Crystal record: Ba6ZnV2O12 (C2/m)

The starting structure is that of Sr6Ru2ZnO12 (C2/m), with Ru replaced by V, and Sr replaced by Ba.

VASP relaxed the atoms and the lattice in PBE+U, with PBE PAW potentials (O, V_pv, Zn, Ba_sv_GW), a 520 eV cutoff, Gaussian smearing of 0.05 eV, U = 3.25 eV on V d and 4×4×4 k-points along the computed cell's own vectors. r2SCAN was run once at that geometry, with no U, from the same starting spins. The spins are collinear and spin–orbit coupling is left out, so no moment has an orbital part. An atom's moment is the part within a sphere round it, so the atoms' moments needn't add up to the cell's.

Computing times, on virtual CPUs of a shared server
Method | k-points | Work | Runs | Total CPU time
PBE+U (VASP) | 4×4×4 | 1 cell of 21 atoms, relaxed | 3 | 4.3 h
r2SCAN (VASP) | 4×4×4 | 1 cell of 21 atoms, fixed geometry | 1 | 2.9 h
A total includes any relaxation, mostly from another method's geometry, and further runs for band edges, spin states, other properties or references, whose cells and meshes can differ.

The PBE+U formation energy is against the pure elements, each relaxed by the same method but with no U on V. It includes the fitted corrections of Wang et al. (2021) that the Materials Project uses: −0.687 eV for each O and −1.700 eV for each V. In a test on known compounds, such values lay typically 0.05 eV per atom from measured enthalpies, and over 0.18 in one case of ten. It doesn't show whether the crystal is stable against other compounds.

The crystal is monoclinic (C2/m). Its 21-atom cell in POSCAR format:
Ba6ZnV2O12
1.0
8.6842 -2.8862 -0.0039
8.6842 2.8862 -0.0039
-2.8944 0 6.5628
O V Zn Ba
12 2 1 6
Direct
0.72 0.72 0.2932
0.0525 0.0525 0.3077
0.3773 0.3773 0.2974
0.28 0.28 0.7068
0.6227 0.6227 0.7026
0.9475 0.9475 0.6923
0 0.5 0
0.3652 0.8199 0.9981
0.6348 0.1801 0.0019
0.5 0 0
0.8199 0.3652 0.9981
0.1801 0.6348 0.0019
0.3342 0.3342 0.001
0.6658 0.6658 0.999
0 0 0
0.7877 0.7877 0.7161
0.1173 0.1173 0.7109
0.4518 0.4518 0.7154
0.2123 0.2123 0.2839
0.5482 0.5482 0.2846
0.8827 0.8827 0.2891

Spin moments in μB, in the same order of atoms:
PBE+U: 0.00 0.00 0.00 0.00 0.00 0.00 0.00 0.00 0.00 0.00 0.00 0.00 0.00 0.00 0.00 0.00 0.00 0.00 0.00 0.00 0.00
r2SCAN: 0.00 0.00 0.00 0.00 0.00 0.00 0.00 0.00 0.00 0.00 0.00 0.00 0.00 0.00 0.00 0.00 0.00 0.00 0.00 0.00 0.00

Property | Method and value
Net spin moment of the 21-atom cell | PBE+U gives 0.00 μB, r2SCAN gives 0.01 μB
Formation energy | PBE+U gives −2.825 eV/atom
Volume | PBE+U gives 15.66 Å³ per atom

In PBE+U the state given has no atom with a moment of 0.1 μB or more, and a gap at the computed k-points. Its spins started with sizes of 3 μB on V. The crystal was first relaxed from a start with parallel spins, and one other pattern of signs was then tried at that geometry. That ended with much the same moments as the first. An order that wasn't tried may lie lower. The relaxation kept the symmetry of the atoms and their starting spins. Any distortions of under 0.02 Å were then averaged out.